Relaxed structures: NbCo3

In NbCo3, every Co atom was replaced by Zn, Cd, Os or Pt. Each began in the structure of NbCo3, and the atoms and the lattice relaxed within its symmetry.

NbCo3 (Pm-3m), relaxed in WC (GPAW):
{"group": "Pm-3m", "cell": {"a": 3.596}, "sites": [["Co", "3c", 0, 0.5, 0.5], ["Nb", "1a", 0, 0, 0]]}

NbZn3 (Pm-3m), relaxed in N12 (VASP):
{"group": "Pm-3m", "cell": {"a": 3.898}, "sites": [["Nb", "1a", 0, 0, 0], ["Zn", "3c", 0, 0.5, 0.5]]}

NbCd3 (Pm-3m), relaxed in N12 (VASP):
{"group": "Pm-3m", "cell": {"a": 4.26}, "sites": [["Cd", "3c", 0, 0.5, 0.5], ["Nb", "1a", 0, 0, 0]]}

NbPt3 (Pm-3m), relaxed in N12 (VASP):
{"group": "Pm-3m", "cell": {"a": 3.959}, "sites": [["Nb", "1a", 0, 0, 0], ["Pt", "3c", 0, 0.5, 0.5]]}

NbPt3 (Pm-3m), relaxed in WC (GPAW):
{"group": "Pm-3m", "cell": {"a": 3.96}, "sites": [["Nb", "1a", 0, 0, 0], ["Pt", "3c", 0, 0.5, 0.5]]}

NbPt3 (Pm-3m), held on the lattice of NbCo3, relaxed in r2SCAN (our DFT code):
{"group": "Pm-3m", "cell": {"a": 3.602}, "sites": [["Nb", "1a", 0, 0, 0], ["Pt", "3c", 0, 0.5, 0.5]]}

NbPt3 (Pm-3m), held on the lattice of NbCo3, relaxed in PBEsol (our DFT code):
{"group": "Pm-3m", "cell": {"a": 3.587}, "sites": [["Nb", "1a", 0, 0, 0], ["Pt", "3c", 0, 0.5, 0.5]]}

NbPt3 (Pm-3m), held on the lattice of NbCo3, relaxed in N12 (VASP):
{"group": "Pm-3m", "cell": {"a": 3.592}, "sites": [["Nb", "1a", 0, 0, 0], ["Pt", "3c", 0, 0.5, 0.5]]}

NbPt3 (Pm-3m), held on the lattice of NbCo3, relaxed in HSE06 (our DFT code):
{"group": "Pm-3m", "cell": {"a": 3.584}, "sites": [["Nb", "1a", 0, 0, 0], ["Pt", "3c", 0, 0.5, 0.5]]}
